Relaxed structures: NaLaZr2O6

The crystal structure of NaLaZr2O6 was changed from Amm2 to Cm or Fm-3m. The composition was held, and the atoms and the lattice relaxed within each structure's symmetry.

NaLaZr2O6 (Amm2), unstable to distortion according to a learned potential, relaxed in LDA:
{"group": "Amm2", "cell": {"a": 8.219, "b": 5.7, "c": 5.778}, "sites": [["La", "2a", 0, 0, 0.9676], ["Na", "2b", 0.5, 0, 0.9403], ["O", "2a", 0, 0, 0.5317], ["O", "2b", 0.5, 0, 0.5324], ["O", "8f", 0.2179, 0.2406, 0.7707], ["Zr", "4c", 0.2539, 0, 0.5016]]}

NaLaZr2O6 (Cm), unstable to distortion according to a learned potential, relaxed in LDA:
{"group": "Cm", "cell": {"a": 5.776, "b": 5.701, "c": 8.221, "beta": 90.23}, "sites": [["La", "2a", 0.4677, 0.5, 0.4986], ["Na", "2a", 0.441, 0.5, 0.0116], ["O", "2a", 0.0315, 0.5, 0.4956], ["O", "2a", 0.0325, 0.5, 0.9962], ["O", "4b", 0.2674, 0.257, 0.7116], ["O", "4b", 0.2735, 0.2617, 0.2759], ["Zr", "2a", 0.0013, 0.5, 0.2431], ["Zr", "2a", 0.0019, 0.5, 0.751]]}

NaLaZr2O6 (Fm-3m), unstable to distortion according to a learned potential, relaxed in LDA:
{"group": "Fm-3m", "cell": {"a": 8.142}, "sites": [["La", "4a", 0, 0, 0], ["Na", "4b", 0, 0, 0.5], ["O", "24d", 0, 0.25, 0.25], ["Zr", "8c", 0.25, 0.25, 0.25]]}
